Crystal record: CoAg2CuIn2 (P3m1)

This crystal was derived from NiAg2CuIn2 (P3m1; itself made from Cu2In by substitution) by replacing Ni by Co.

How was it computed?
Structure relaxed by r2SCAN in the program VASP. Also run on that structure: optB86b-vdW (VASP). Relaxed separately: PBEsol (GPAW) and the machine-learned potential SevenNet-0.

Computing times, on virtual CPUs of a shared Intel Xeon server
Method | k-points | One run
r2SCAN (VASP) | 10×10×7 | not given
PBEsol (GPAW) | 10×10×7 | 3.6 min on 8 CPUs
optB86b-vdW (VASP) | 10×10×7 | not given
SevenNet-0 | n/a | under 1 s on 1 CPU
PBEsol+DMFT (w2dynamics) | 12×12×8 | not given
One run is the wall time to compute the 6-atom cell from scratch, at fixed geometry with those k-points, plus any analysis of its bands, orbitals and charges, which differs between methods. DMFT's k-points and times are for primitive cells, which can have fewer atoms, and one run covers its bands and all the iterations of its loop.

r2SCAN tends to overstate a metal's moments. The density of states is a broadened average over interpolated bands, and can be 20% or more from the value at the Fermi level itself. The spins were started parallel, and another order may lie lower.

Where are the atoms?
The crystal is trigonal, P3m1 (No. 156), with a = 4.558 Å, c = 5.625 Å. Its sites are Co 1c (2/3, 1/3, 0.170); Cu 1a (0, 0, 0.499); Ag 1a (0, 0, 0.015), 1b (1/3, 2/3, 0.829); In 1c (2/3, 1/3, 0.666), 1b (1/3, 2/3, 0.320).

What does the calculation predict?
Method | Formation energy (eV/atom) | Spin moment per atom (μB) | Volume per atom (Å³) | Density of states at E_F (states/eV per atom)
r2SCAN | 0.120 | 0.30 | 16.87 | 0.29
PBEsol | 0.124 | 0.13 | 16.03 | 0.66
SevenNet-0 | 0.145 | n/a | 17.10 | n/a
optB86b-vdW | n/a | 0.17 | n/a | 0.71

It has no band gap in r2SCAN. Dynamical mean-field theory (PBEsol+DMFT in w2dynamics; U = 7.3 eV and J = 0.88 eV on Co d) describes the paramagnet at 600 K. Such results depend on U and J. The paramagnet is a metal whose quasiparticles are damped, so its mass enhancement is rough. It has a mass enhancement of 3.6 and unscreened d moments of up to 1.3 μB.

What is known of its stability?
At 0 K, SevenNet-0 finds almost no stiffness against one strain. In r2SCAN it is unstable against its elements.